TiRu2In (P4/mmm)

TiRu2In was built from TiRu2Al (P4/mmm; itself made from RuAl by substitution) by replacing Al by In.

We optimised the atoms and lattice with plane-wave PBEsol in GPAW, keeping the symmetry. For comparison we relaxed it with the machine-learned potential PET-MAD-S 1.6.

Computing times, on virtual CPUs of a shared server
Method | k-points | Work | Runs | Total CPU time
PBEsol (GPAW) | 12×12×6 | 6 cells of 4 atoms, relaxed | 38 | 92 min
This crystal was computed as one of a series. A total includes any relaxation, mostly from another method's geometry, and further runs for band edges, spin states, other properties or references, whose cells and meshes can differ.

The Fermi velocity is from interpolated bands, which at times puts it 10 to 20% too low. The density of states is a broadened average over interpolated bands, and can be 20% or more from the value at the Fermi level itself.

The crystal is tetragonal (P4/mmm). Its primitive cell in fractional coordinates:
a, b, c = 3.093, 3.093, 6.33 Å; α, β, γ = 90°, 90°, 90°
In 0 0 0.5
Ti 0 0 0
Ru 0.5 0.5 0.2313
Ru 0.5 0.5 0.7687

Property | PBEsol | PET-MAD-S 1.6
Formation energy (eV/atom) | −0.377 | −0.454
Volume per atom (Å³) | 15.14 | 15.53
Bulk modulus (GPa) | n/a | 172
Density of states at E_F (states/eV per atom) | 0.73 | n/a
Mean Fermi velocity (10⁵ m/s) | 3.1 | n/a

It has no band gap in PBEsol, and the states at the Fermi level are mainly Ru d.

At 0 K, PET-MAD-S 1.6 finds no imaginary vibration in a supercell of 16 atoms.